Relaxed structures: InVO4

In InVO4, every V atom was replaced by P, As, Nb or Ta. Each began in the structure of InVO4, and the atoms and the lattice relaxed within its symmetry.

InPO4 (Cmmm), unstable to distortion according to a learned potential, relaxed in PBE (our DFT code):
{"group": "Cmmm", "cell": {"a": 6.307, "b": 6.758, "c": 2.908}, "sites": [["In", "2a", 0, 0, 0], ["O", "4h", 0.2392, 0, 0.5], ["O", "4i", 0, 0.3307, 0], ["P", "2c", 0, 0.5, 0.5]]}

InPO4 (Cmmm), unstable to distortion according to a learned potential, relaxed in PBEsol (VASP):
{"group": "Cmmm", "cell": {"a": 6.267, "b": 6.668, "c": 2.876}, "sites": [["In", "2a", 0, 0, 0], ["O", "4h", 0.2392, 0, 0.5], ["O", "4i", 0, 0.3301, 0], ["P", "2c", 0, 0.5, 0.5]]}

InAsO4 (Cmmm), relaxed in PBE (our DFT code):
{"group": "Cmmm", "cell": {"a": 6.5, "b": 6.933, "c": 3.063}, "sites": [["As", "2c", 0, 0.5, 0.5], ["In", "2a", 0, 0, 0], ["O", "4h", 0.2224, 0, 0.5], ["O", "4i", 0, 0.3249, 0]]}

InNbO4 (Cmmm), unstable to distortion according to a learned potential, relaxed in r2SCAN (our DFT code):
{"group": "Cmmm", "cell": {"a": 6.753, "b": 6.974, "c": 3.148}, "sites": [["In", "2a", 0, 0, 0], ["Nb", "2c", 0, 0.5, 0.5], ["O", "4h", 0.2106, 0, 0.5], ["O", "4i", 0, 0.3182, 0]]}

InTaO4 (Cmmm), held on the lattice of InVO4, relaxed in r2SCAN (our DFT code):
{"group": "Cmmm", "cell": {"a": 6.58, "b": 6.821, "c": 3.003}, "sites": [["In", "2a", 0, 0, 0], ["O", "4h", 0.2105, 0, 0.5], ["O", "4i", 0, 0.3126, 0], ["Ta", "2c", 0, 0.5, 0.5]]}

InTaO4 (Cmmm), held on the lattice of InVO4, relaxed in PBEsol (VASP):
{"group": "Cmmm", "cell": {"a": 6.601, "b": 6.83, "c": 2.993}, "sites": [["In", "2a", 0, 0, 0], ["O", "4h", 0.2107, 0, 0.5], ["O", "4i", 0, 0.3122, 0], ["Ta", "2c", 0, 0.5, 0.5]]}
